ReTiMoS6 (P3m1)

ReTiMoS6 was modelled from WTiMoS6 (P3m1; itself made from MoS2 by substitution) by replacing W by Re.

Structure relaxed by r2SCAN+D3(BJ) in our DFT code. Also run on that structure: LDA+SOC (VASP). Relaxed separately: rVV10 (our DFT code).

Computing times, on virtual CPUs of a shared AMD EPYC server
Method | k-points | One run
r2SCAN+D3(BJ) (our DFT code) | 11×11×2 | 2 min on 1 CPU
rVV10 (our DFT code) | 11×11×2 | 94 s on 1 CPU
LDA+SOC (VASP) | 11×11×2 | not given
MS-B86bl (VASP) | 11×11×2 | not given
r2SCAN+rVV10 (our DFT code) | 11×11×2 | 62 s on 1 CPU
HSE06+D3(BJ) (our DFT code) | 10×10×2 | 95 s on 6 CPUs
PBEsol+DMFT (w2dynamics) | 14×14×2 | not given
One run is the wall time to compute the 9-atom cell from scratch, at fixed geometry with those k-points, plus any analysis of its bands, orbitals and charges, which differs between methods. DMFT's k-points and times are for primitive cells, which can have fewer atoms, and one run covers its bands and all the iterations of its loop.

A machine-learned potential finds that this structure, once disturbed, distorts and gains at least 15 meV per atom. r2SCAN+D3(BJ) tends to overstate a metal's moments. The formation energy's elemental references include the S8 molecule. Bulk ReTiMoS6 was computed with parallel spins. At its relaxed geometry under rVV10, the lower of two antiparallel starts ends within 15 meV per magnetic atom, so the true order is left open. That test may not hold for r2SCAN+D3(BJ), which finds much larger moments.

The crystal is trigonal (P3m1). Its primitive cell in extended XYZ format, in Å:
9
Lattice="3.2458 0 0 -1.6229 2.8109 0 0 0 17.7902" pbc="T T T"
S 0 0 10.462
S 0 0 13.403
S 1.623 0.937 16.208
S 1.623 0.937 1.44
S 0 1.874 4.408
S 0 1.874 7.467
Ti 0 0 17.732
Mo 1.623 0.937 5.941
Re 0 1.874 11.927

Property | r2SCAN+D3(BJ) | rVV10 | LDA+SOC
Formation energy (eV/atom) | −0.978 | −0.880 | n/a
Spin moment per atom (μB) | 0.07 | 0.06 | 0.00
Volume per atom (Å³) | 18.03 | 18.63 | n/a
Bulk modulus (GPa) | n/a | 54 | n/a

It has no band gap in r2SCAN+D3(BJ), and the states at the Fermi level are mainly Ti d and Re d. The hybrid HISS in our DFT code has no result, as its electronic state failed the program's own checks. The hybrid HSE06+D3(BJ) in the program VASP has no result, as it failed a test of convergence. Dynamical mean-field theory (PBEsol+DMFT in w2dynamics; U = 3.2 eV and J = 0.53 eV on Mo d; U = 3.7 eV and J = 0.57 eV on Ti d; a static U of 3 eV on S p) describes the paramagnet at 600 K. Such results depend on U and J, and some true Mott insulators stay metals. The paramagnet is a Fermi liquid. It has a mass enhancement of 1.0 and no large unscreened d moment.

At 0 K, r2SCAN+D3(BJ) finds no imaginary vibration at the zone centre.